Relaxed structures: MoReS3Se

In MoReS3Se, every Mo atom was replaced by Ti, Nb or W. Each began in the structure of MoReS3Se, and the atoms and the lattice relaxed within its symmetry.

MoReS3Se (P3m1), relaxed in r2SCAN+D3(BJ) (our DFT code):
{"group": "P3m1", "cell": {"a": 3.171, "c": 12.519}, "sites": [["Mo", "1b", "1/3", "2/3", 0.7526], ["Re", "1c", "2/3", "1/3", 0.2395], ["S", "1b", "1/3", "2/3", 0.1207], ["S", "1c", "2/3", "1/3", 0.6282], ["S", "1c", "2/3", "1/3", 0.8768], ["Se", "1b", "1/3", "2/3", 0.3822]]}

MoReS3Se (P3m1), relaxed in rVV10 (our DFT code):
{"group": "P3m1", "cell": {"a": 3.214, "c": 12.677}, "sites": [["Mo", "1b", "1/3", "2/3", 0.7534], ["Re", "1c", "2/3", "1/3", 0.2379], ["S", "1b", "1/3", "2/3", 0.1186], ["S", "1c", "2/3", "1/3", 0.6286], ["S", "1c", "2/3", "1/3", 0.8779], ["Se", "1b", "1/3", "2/3", 0.3836]]}

MoReS3Se (P3m1), relaxed in r2SCAN+rVV10 (VASP):
{"group": "P3m1", "cell": {"a": 3.175, "c": 12.611}, "sites": [["Mo", "1b", "1/3", "2/3", 0.7528], ["Re", "1c", "2/3", "1/3", 0.2393], ["S", "1b", "1/3", "2/3", 0.1208], ["S", "1c", "2/3", "1/3", 0.6292], ["S", "1c", "2/3", "1/3", 0.8762], ["Se", "1b", "1/3", "2/3", 0.3818]]}

MoReS3Se (P3m1), relaxed in HSE06+D3(BJ) (our DFT code):
{"group": "P3m1", "cell": {"a": 3.096, "c": 12.162}, "sites": [["Mo", "1b", "1/3", "2/3", 0.7526], ["Re", "1c", "2/3", "1/3", 0.239], ["S", "1b", "1/3", "2/3", 0.1152], ["S", "1c", "2/3", "1/3", 0.6243], ["S", "1c", "2/3", "1/3", 0.8806], ["Se", "1b", "1/3", "2/3", 0.3883]]}

TiReS3Se (P3m1), spin-polarized, unstable to distortion according to a learned potential, relaxed in r2SCAN+rVV10 (VASP):
{"group": "P3m1", "cell": {"a": 3.319, "c": 11.976}, "sites": [["Re", "1c", "2/3", "1/3", 0.2444], ["S", "1b", "1/3", "2/3", 0.1247], ["S", "1c", "2/3", "1/3", 0.6247], ["S", "1c", "2/3", "1/3", 0.8749], ["Se", "1b", "1/3", "2/3", 0.3808], ["Ti", "1b", "1/3", "2/3", 0.7505]]}

NbReS3Se (P3m1), unstable to distortion according to a learned potential, relaxed in r2SCAN+D3(BJ) (our DFT code):
{"group": "P3m1", "cell": {"a": 3.314, "c": 11.964}, "sites": [["Nb", "1b", "1/3", "2/3", 0.7506], ["Re", "1c", "2/3", "1/3", 0.244], ["S", "1b", "1/3", "2/3", 0.1252], ["S", "1c", "2/3", "1/3", 0.6202], ["S", "1c", "2/3", "1/3", 0.8804], ["Se", "1b", "1/3", "2/3", 0.3797]]}

NbReS3Se (P3m1), unstable to distortion according to a learned potential, relaxed in rVV10 (our DFT code):
{"group": "P3m1", "cell": {"a": 3.36, "c": 12.06}, "sites": [["Nb", "1b", "1/3", "2/3", 0.7507], ["Re", "1c", "2/3", "1/3", 0.2435], ["S", "1b", "1/3", "2/3", 0.1234], ["S", "1c", "2/3", "1/3", 0.6195], ["S", "1c", "2/3", "1/3", 0.8812], ["Se", "1b", "1/3", "2/3", 0.3818]]}

NbReS3Se (P3m1), unstable to distortion according to a learned potential, relaxed in r2SCAN+rVV10 (VASP):
{"group": "P3m1", "cell": {"a": 3.328, "c": 12.032}, "sites": [["Nb", "1b", "1/3", "2/3", 0.7506], ["Re", "1c", "2/3", "1/3", 0.2441], ["S", "1b", "1/3", "2/3", 0.1258], ["S", "1c", "2/3", "1/3", 0.6201], ["S", "1c", "2/3", "1/3", 0.8805], ["Se", "1b", "1/3", "2/3", 0.379]]}

NbReS3Se (P3m1), unstable to distortion according to a learned potential, relaxed in HSE06+D3(BJ) (our DFT code):
{"group": "P3m1", "cell": {"a": 3.241, "c": 11.522}, "sites": [["Nb", "1b", "1/3", "2/3", 0.7501], ["Re", "1c", "2/3", "1/3", 0.244], ["S", "1b", "1/3", "2/3", 0.1192], ["S", "1c", "2/3", "1/3", 0.6145], ["S", "1c", "2/3", "1/3", 0.8854], ["Se", "1b", "1/3", "2/3", 0.3868]]}

WReS3Se (P3m1), relaxed in r2SCAN+D3(BJ) (our DFT code):
{"group": "P3m1", "cell": {"a": 3.168, "c": 12.622}, "sites": [["Re", "1c", "2/3", "1/3", 0.2387], ["S", "1b", "1/3", "2/3", 0.1208], ["S", "1c", "2/3", "1/3", 0.6294], ["S", "1c", "2/3", "1/3", 0.877], ["Se", "1b", "1/3", "2/3", 0.3808], ["W", "1b", "1/3", "2/3", 0.7533]]}

WReS3Se (P3m1), relaxed in rVV10 (our DFT code):
{"group": "P3m1", "cell": {"a": 3.21, "c": 12.78}, "sites": [["Re", "1c", "2/3", "1/3", 0.2371], ["S", "1b", "1/3", "2/3", 0.1186], ["S", "1c", "2/3", "1/3", 0.6297], ["S", "1c", "2/3", "1/3", 0.8783], ["Se", "1b", "1/3", "2/3", 0.3823], ["W", "1b", "1/3", "2/3", 0.7541]]}

WReS3Se (P3m1), relaxed in r2SCAN+rVV10 (VASP):
{"group": "P3m1", "cell": {"a": 3.167, "c": 12.718}, "sites": [["Re", "1c", "2/3", "1/3", 0.2386], ["S", "1b", "1/3", "2/3", 0.1208], ["S", "1c", "2/3", "1/3", 0.6303], ["S", "1c", "2/3", "1/3", 0.8763], ["Se", "1b", "1/3", "2/3", 0.3807], ["W", "1b", "1/3", "2/3", 0.7533]]}

WReS3Se (P3m1), relaxed in HSE06+D3(BJ) (our DFT code):
{"group": "P3m1", "cell": {"a": 3.102, "c": 12.225}, "sites": [["Re", "1c", "2/3", "1/3", 0.2385], ["S", "1b", "1/3", "2/3", 0.1156], ["S", "1c", "2/3", "1/3", 0.6245], ["S", "1c", "2/3", "1/3", 0.8814], ["Se", "1b", "1/3", "2/3", 0.3869], ["W", "1b", "1/3", "2/3", 0.753]]}
